Relaxed structures: Nb3Mo5N8

One point defect at a time was put into Nb3Mo5N8: N vacancy (site 1 of 4); Mo vacancy (site 4 of 4). The perfect cell has 32 atoms. Its lattice was held, and the atoms relaxed.

Nb3Mo5N8 (Pmm2), relaxed in PBE (VASP):
{"group": "Pmm2", "cell": {"a": 2.89, "b": 11.509, "c": 4.995}, "sites": [["Mo", "1a", 0, 0, 0.9999], ["Mo", "1b", 0, 0.5, 0.0014], ["Mo", "1c", 0.5, 0, 0.4998], ["Mo", "2g", 0, 0.2498, 0.9982], ["N", "2g", 0, 0.1182, 0.6674], ["N", "2g", 0, 0.3786, 0.3315], ["N", "2h", 0.5, 0.1191, 0.1654], ["N", "2h", 0.5, 0.3796, 0.8358], ["Nb", "1d", 0.5, 0.5, 0.4994], ["Nb", "2h", 0.5, 0.2492, 0.5015]]}

A neutral N vacancy (site 1 of 4) in Nb3Mo5N8 (Pmm2), 32-atom cell, relaxed in PBE (VASP):
31
Lattice="-2.8896 0 -4.9947 2.8896 0 -4.9947 0 -11.509 0" pbc="T T T"
Mo 0 -8.659 -9.986
Mo 0 -5.756 -9.977
N 0 -7.159 -8.324
N 0 -4.356 -8.333
Nb -1.442 -5.754 -7.485
Nb 1.442 -5.754 -7.485
Nb -1.443 -2.859 -7.489
Nb 1.443 -2.859 -7.489
N 0 -1.302 -6.674
N -1.434 -7.146 -5.801
N 1.434 -7.146 -5.801
N -1.444 -4.363 -5.817
N 1.444 -4.363 -5.817
Mo 0 -11.478 -5.025
Mo 0 -5.746 -4.987
Mo 0 -2.865 -5.008
Mo 0 -8.623 -4.947
N -1.437 -10.134 -4.174
N 1.437 -10.134 -4.174
N -1.449 -1.388 -4.199
N 1.449 -1.388 -4.199
N 0 -7.161 -3.312
N 0 -4.344 -3.339
Nb -1.422 -8.646 -2.475
Nb 1.422 -8.646 -2.475
Mo -1.428 -0.012 -2.522
Mo 1.428 -0.012 -2.522
N 0 -10.157 -1.673
N 0 -1.391 -1.659
Mo 0 -2.873 -0.006
Mo 0 -0.011 -0.007

A neutral Mo vacancy (site 4 of 4) in Nb3Mo5N8 (Pmm2), 32-atom cell, relaxed in PBE (VASP):
{"group": "Amm2", "cell": {"a": 11.509, "b": 5.779, "c": 9.989}, "sites": [["Mo", "2a", 0, 0, 0.498], ["Mo", "4d", 0, 0.2478, 0.2526], ["Mo", "4e", 0.5, 0.2482, 0.7488], ["Mo", "8f", 0.2488, 0.2452, 0.2507], ["N", "4c", 0.1159, 0, 0.6676], ["N", "4c", 0.1227, 0, 0.1703], ["N", "4c", 0.3793, 0, 0.3327], ["N", "4c", 0.3797, 0, 0.8321], ["N", "8f", 0.1213, 0.2459, 0.4138], ["N", "8f", 0.3781, 0.2494, 0.0839], ["Nb", "2b", 0.5, 0, 0], ["Nb", "2b", 0.5, 0, 0.5013], ["Nb", "4c", 0.2331, 0, 0.9991], ["Nb", "4c", 0.248, 0, 0.5004]]}
